Crystal record: W3MoSi8 (Cmmm)

The starting structure is that of WSi2 (I4/mmm), with 1/4 of the W replaced by Mo in one ordered arrangement.

The DFT code relaxed the cell in PBE, with the DFT code's soft PAW datasets, plane waves to 420 eV, Gaussian smearing of 0.1 eV. A copy was also relaxed with the machine-learned potential PET-MAD-S 1.6 and r2SCAN.

Computing times, on virtual CPUs of a shared Intel Xeon (Granite Rapids) server
Method | k-points | One run
PBE | 8×8×4 | 1.8 min on 1 CPU
r2SCAN | 8×8×4 | 99 s on 1 CPU
PET-MAD-S 1.6 | n/a | under 1 s on 1 CPU
One run is the wall time to compute the 12-atom cell from scratch, at fixed geometry with those k-points, plus any analysis of its bands, orbitals and charges, which differs between methods.

The density of states is a broadened average over interpolated bands, and can be 20% or more from the value at the Fermi level itself.

The crystal is orthorhombic (Cmmm). Its primitive cell in fractional coordinates:
a, b, c = 4.548, 4.548, 9.124 Å; α, β, γ = 90°, 90°, 119.78°
Si 0.3348 0.6652 0
Si 0.6652 0.3348 0
Si 0.8348 0.1652 0.2494
Si 0.1652 0.8348 0.2494
Si 0.3344 0.6656 0.5
Si 0.6656 0.3344 0.5
Si 0.8348 0.1652 0.7506
Si 0.1652 0.8348 0.7506
Mo 0 0 0
W 0.5 0.5 0.2496
W 0 0 0.5
W 0.5 0.5 0.7504

Property | PBE | PET-MAD-S 1.6 | r2SCAN
Formation energy (eV/atom) | −0.379 | −0.350 | −0.352
Volume per atom (Å³) | 13.65 | 13.31 | 13.40
Bulk modulus (GPa) | 215 | 200 | n/a
Density of states within 0.4 eV of E_F (states/eV per atom) | 0.13 | n/a | 0.09
Shear modulus (GPa) | 187 | 175 | n/a
Highest phonon at Γ (cm⁻¹) | 433 | 443 | n/a

It has no band gap in PBE, and the states at the Fermi level are mainly W d and Mo d.

At 0 K, PBE finds no imaginary vibration at the zone centre.